Relaxed structures: CrWN2

In CrWN2, one Cr atom in 8 was replaced by V, Mn or Fe. All runs used one cell of 32 atoms, in which the atoms and the lattice relaxed.

V substituting for Cr in CrWN2 (Cm), 1 in 8, spin-polarized, relaxed in PBEsol:
32
Lattice="0 -3.2823 -5.2863 -5.7203 4.9126 0.0068 5.7203 4.9126 0.0068" pbc="T T T"
Cr -2.954 1.644 -5.276
Cr 0 1.647 -5.253
Cr 2.954 1.644 -5.276
Cr -1.408 4.145 -5.27
Cr 1.408 4.145 -5.27
V 0 6.525 -5.263
N 0 -1.642 -3.975
N -1.446 0.812 -4.001
N 1.446 0.812 -4.001
N -2.866 3.267 -3.98
N 0 3.282 -3.974
N 2.866 3.267 -3.98
N -1.43 5.716 -3.947
N 1.43 5.716 -3.947
W 0 -0.007 -2.671
W -1.433 2.454 -2.654
W 1.433 2.454 -2.654
W -4.29 2.451 -2.632
W 4.29 2.451 -2.632
W -2.861 4.905 -2.638
W 0 4.907 -2.609
W 2.861 4.905 -2.638
N -1.409 0.812 -1.324
N 1.409 0.812 -1.324
N 0 3.247 -1.298
N -2.865 3.266 -1.293
N 2.865 3.266 -1.293
N -1.446 5.726 -1.272
N 1.446 5.726 -1.272
N 0 8.185 -1.291
Cr -1.432 2.426 0
Cr 1.432 2.426 0

Mn substituting for Cr in CrWN2 (Cm), 1 in 8, spin-polarized, relaxed in PBEsol:
32
Lattice="0 -3.2933 -5.2839 -5.7453 4.9213 0.0117 5.7453 4.9213 0.0117" pbc="T T T"
Cr -1.441 -0.803 -5.267
Cr 1.441 -0.803 -5.267
Cr -2.89 1.645 -5.27
Cr 0 1.624 -5.271
Cr 2.89 1.645 -5.27
Cr -1.448 4.075 -5.259
Cr 1.448 4.075 -5.259
Mn 0 -3.241 -5.235
N 0 -1.608 -3.963
N -1.439 0.814 -3.973
N 1.439 0.814 -3.973
N -2.879 3.268 -3.969
N 0 3.271 -3.971
N 2.879 3.268 -3.969
N -1.461 5.714 -3.958
N 1.461 5.714 -3.958
W 0 -0.003 -2.619
W -4.312 2.448 -2.641
W 4.312 2.448 -2.641
W -1.44 2.456 -2.642
W 1.44 2.456 -2.642
W -2.873 4.912 -2.629
W 0 4.911 -2.642
W 2.873 4.912 -2.629
N -1.458 0.822 -1.314
N 1.458 0.822 -1.314
N -2.878 3.265 -1.293
N 0 3.268 -1.296
N 2.878 3.265 -1.293
N -1.433 5.719 -1.288
N 1.433 5.719 -1.288
N 0 8.163 -1.297

Fe substituting for Cr in CrWN2 (Cm), 1 in 8, spin-polarized, relaxed in PBEsol:
32
Lattice="0 -3.2952 -5.2775 -5.739 4.9228 0.0126 5.739 4.9228 0.0126" pbc="T T T"
Cr -1.431 -0.783 -5.254
Cr 1.431 -0.783 -5.254
Cr -2.91 1.63 -5.258
Cr 0 1.607 -5.263
Cr 2.91 1.63 -5.258
Fe 0 -3.198 -5.237
Cr -1.448 4.06 -5.247
Cr 1.448 4.06 -5.247
N 0 -1.6 -3.961
N -1.436 0.815 -3.965
N 1.436 0.815 -3.965
N -2.881 3.273 -3.966
N 0 3.266 -3.971
N 2.881 3.273 -3.966
N -1.454 5.709 -3.956
N 1.454 5.709 -3.956
W 0 -0.006 -2.598
W -4.312 2.447 -2.642
W 4.312 2.447 -2.642
W -1.441 2.457 -2.64
W 1.441 2.457 -2.64
W -2.871 4.912 -2.623
W 0 4.91 -2.643
W 2.871 4.912 -2.623
N -1.458 0.834 -1.313
N 1.458 0.834 -1.313
N -2.881 3.261 -1.292
N 0 3.268 -1.299
N 2.881 3.261 -1.292
N -1.431 5.714 -1.286
N 1.431 5.714 -1.286
N 0 8.157 -1.291
